Relaxed structures: Ag3InP2O8

Biaxial strain was applied to Ag3InP2O8 in the (001) plane. Positive strain is tensile. The atoms and the rest of the lattice relaxed, so that the only stress is the imposed one.

Ag3InP2O8 (C2/m), unstable to distortion according to a learned potential, relaxed in HSE06 (VASP):
{"group": "C2/m", "cell": {"a": 8.761, "b": 5.55, "c": 7.397, "beta": 94.41}, "sites": [["Ag", "2a", 0, 0, 0], ["Ag", "4i", 0.164, 0.5, 0.1756], ["In", "2c", 0, 0, 0.5], ["O", "4i", 0.2349, 0, 0.4467], ["O", "4i", 0.2438, 0, 0.1072], ["O", "8j", 0.0567, 0.2755, 0.7017], ["P", "4i", 0.1624, 0.5, 0.7094]]}

Ag3InP2O8 (C2/m), unstable to distortion according to a learned potential, relaxed in PBEsol (VASP):
{"group": "C2/m", "cell": {"a": 8.725, "b": 5.481, "c": 7.452, "beta": 95.71}, "sites": [["Ag", "2a", 0, 0, 0], ["Ag", "4i", 0.1315, 0.5, 0.138], ["In", "2c", 0, 0, 0.5], ["O", "4i", 0.234, 0, 0.4449], ["O", "4i", 0.239, 0, 0.1021], ["O", "8j", 0.0564, 0.2722, 0.7044], ["P", "4i", 0.165, 0.5, 0.7099]]}

Ag3InP2O8 (C2/m), unstable to distortion according to a learned potential, relaxed in r2SCAN (VASP):
{"group": "C2/m", "cell": {"a": 8.737, "b": 5.503, "c": 7.417, "beta": 95.32}, "sites": [["Ag", "2a", 0, 0, 0], ["Ag", "4i", 0.149, 0.5, 0.1563], ["In", "2c", 0, 0, 0.5], ["O", "4i", 0.2362, 0, 0.4482], ["O", "4i", 0.2403, 0, 0.1074], ["O", "8j", 0.0566, 0.274, 0.7027], ["P", "4i", 0.1635, 0.5, 0.7077]]}

Ag3InP2O8 (C2/m), -1.5% biaxial strain in the (001) plane, relaxed in HSE06 (VASP):
{"group": "C2/m", "cell": {"a": 8.628, "b": 5.467, "c": 7.572, "beta": 94.1}, "sites": [["Ag", "2a", 0, 0, 0], ["Ag", "4i", 0.1637, 0.5, 0.1664], ["In", "2c", 0, 0, 0.5], ["O", "4i", 0.2362, 0, 0.4448], ["O", "4i", 0.2441, 0, 0.1119], ["O", "8j", 0.0542, 0.2723, 0.7026], ["P", "4i", 0.1612, 0.5, 0.7088]]}

Ag3InP2O8 (C2/m), -1.5% biaxial strain in the (001) plane, relaxed in PBEsol (VASP):
{"group": "C2/m", "cell": {"a": 8.594, "b": 5.399, "c": 7.613, "beta": 95.11}, "sites": [["Ag", "2a", 0, 0, 0], ["Ag", "4i", 0.1336, 0.5, 0.1327], ["In", "2c", 0, 0, 0.5], ["O", "4i", 0.2364, 0, 0.4449], ["O", "4i", 0.2395, 0, 0.1081], ["O", "8j", 0.0532, 0.2689, 0.7053], ["P", "4i", 0.163, 0.5, 0.709]]}

Ag3InP2O8 (C2/m), -1.5% biaxial strain in the (001) plane, relaxed in r2SCAN (VASP):
{"group": "C2/m", "cell": {"a": 8.606, "b": 5.424, "c": 7.586, "beta": 94.81}, "sites": [["Ag", "2a", 0, 0, 0], ["Ag", "4i", 0.1496, 0.5, 0.1484], ["In", "2c", 0, 0, 0.5], ["O", "4i", 0.2381, 0, 0.4474], ["O", "4i", 0.2408, 0, 0.1131], ["O", "8j", 0.0537, 0.2709, 0.7035], ["P", "4i", 0.1618, 0.5, 0.7069]]}

Ag3InP2O8 (C2/m), +1.5% biaxial strain in the (001) plane, relaxed in HSE06 (VASP):
{"group": "C2/m", "cell": {"a": 8.89, "b": 5.633, "c": 7.23, "beta": 94.7}, "sites": [["Ag", "2a", 0, 0, 0], ["Ag", "4i", 0.165, 0.5, 0.1856], ["In", "2c", 0, 0, 0.5], ["O", "4i", 0.2338, 0, 0.4483], ["O", "4i", 0.2436, 0, 0.1022], ["O", "8j", 0.059, 0.2785, 0.701], ["P", "4i", 0.1634, 0.5, 0.7103]]}

Ag3InP2O8 (C2/m), +1.5% biaxial strain in the (001) plane, relaxed in PBEsol (VASP):
{"group": "C2/m", "cell": {"a": 8.856, "b": 5.563, "c": 7.283, "beta": 96.34}, "sites": [["Ag", "2a", 0, 0, 0], ["Ag", "4i", 0.1301, 0.5, 0.1445], ["In", "2c", 0, 0, 0.5], ["O", "4i", 0.2319, 0, 0.4452], ["O", "4i", 0.2383, 0, 0.0956], ["O", "8j", 0.0595, 0.2755, 0.7036], ["P", "4i", 0.167, 0.5, 0.711]]}

Ag3InP2O8 (C2/m), +1.5% biaxial strain in the (001) plane, relaxed in r2SCAN (VASP):
{"group": "C2/m", "cell": {"a": 8.868, "b": 5.589, "c": 7.197, "beta": 95.21}, "sites": [["Ag", "2a", 0, 0, 0], ["Ag", "4i", 0.1601, 0.5, 0.1779], ["In", "2c", 0, 0, 0.5], ["O", "4i", 0.2365, 0, 0.4523], ["O", "4i", 0.2407, 0, 0.1023], ["O", "8j", 0.058, 0.2771, 0.7028], ["P", "4i", 0.1635, 0.5, 0.7092]]}

Ag3InP2O8 (C2/m), +3% biaxial strain in the (001) plane, relaxed in HSE06 (VASP):
{"group": "C2/m", "cell": {"a": 9.021, "b": 5.717, "c": 7.081, "beta": 95.12}, "sites": [["Ag", "2a", 0, 0, 0], ["Ag", "4i", 0.1639, 0.5, 0.1934], ["In", "2c", 0, 0, 0.5], ["O", "4i", 0.2323, 0, 0.4488], ["O", "4i", 0.2431, 0, 0.0966], ["O", "8j", 0.0617, 0.2814, 0.7003], ["P", "4i", 0.1647, 0.5, 0.7116]]}

Ag3InP2O8 (C2/m), +3% biaxial strain in the (001) plane, relaxed in PBEsol (VASP):
{"group": "C2/m", "cell": {"a": 8.987, "b": 5.646, "c": 7.102, "beta": 96.93}, "sites": [["Ag", "2a", 0, 0, 0], ["Ag", "4i", 0.1299, 0.5, 0.1523], ["In", "2c", 0, 0, 0.5], ["O", "4i", 0.2308, 0, 0.4469], ["O", "4i", 0.2373, 0, 0.0891], ["O", "8j", 0.0622, 0.2787, 0.703], ["P", "4i", 0.1686, 0.5, 0.712]]}

Ag3InP2O8 (C2/m), +3% biaxial strain in the (001) plane, relaxed in r2SCAN (VASP):
{"group": "C2/m", "cell": {"a": 8.998, "b": 5.672, "c": 7.04, "beta": 95.71}, "sites": [["Ag", "2a", 0, 0, 0], ["Ag", "4i", 0.1597, 0.5, 0.1873], ["In", "2c", 0, 0, 0.5], ["O", "4i", 0.2347, 0, 0.4521], ["O", "4i", 0.2403, 0, 0.0954], ["O", "8j", 0.0609, 0.28, 0.7024], ["P", "4i", 0.165, 0.5, 0.7112]]}

Ag3InP2O8 (C2/m), +3% biaxial strain in the (001) plane, other dimensions held, relaxed in HSE06 (VASP):
{"group": "C2/m", "cell": {"a": 9.022, "b": 5.717, "c": 7.399, "beta": 94.56}, "sites": [["Ag", "2a", 0, 0, 0], ["Ag", "4i", 0.1494, 0.5, 0.1688], ["In", "2c", 0, 0, 0.5], ["O", "4i", 0.2267, 0, 0.4388], ["O", "4i", 0.2449, 0, 0.1022], ["O", "8j", 0.0637, 0.2809, 0.6983], ["P", "4i", 0.1668, 0.5, 0.7108]]}

Ag3InP2O8 (C2/m), +3% biaxial strain in the (001) plane, other dimensions held, relaxed in PBEsol (VASP):
{"group": "C2/m", "cell": {"a": 8.986, "b": 5.646, "c": 7.455, "beta": 95.88}, "sites": [["Ag", "2a", 0, 0, 0], ["Ag", "4i", 0.1232, 0.5, 0.1379], ["In", "2c", 0, 0, 0.5], ["O", "4i", 0.225, 0, 0.4344], ["O", "4i", 0.2409, 0, 0.0948], ["O", "8j", 0.0632, 0.2775, 0.7014], ["P", "4i", 0.1692, 0.5, 0.7134]]}

Ag3InP2O8 (C2/m), +3% biaxial strain in the (001) plane, other dimensions held, relaxed in r2SCAN (VASP):
{"group": "C2/m", "cell": {"a": 8.999, "b": 5.672, "c": 7.41, "beta": 95.42}, "sites": [["Ag", "2a", 0, 0, 0], ["Ag", "4i", 0.1337, 0.5, 0.149], ["In", "2c", 0, 0, 0.5], ["O", "4i", 0.2272, 0, 0.439], ["O", "4i", 0.2418, 0, 0.1008], ["O", "8j", 0.0636, 0.2795, 0.6994], ["P", "4i", 0.168, 0.5, 0.7102]]}
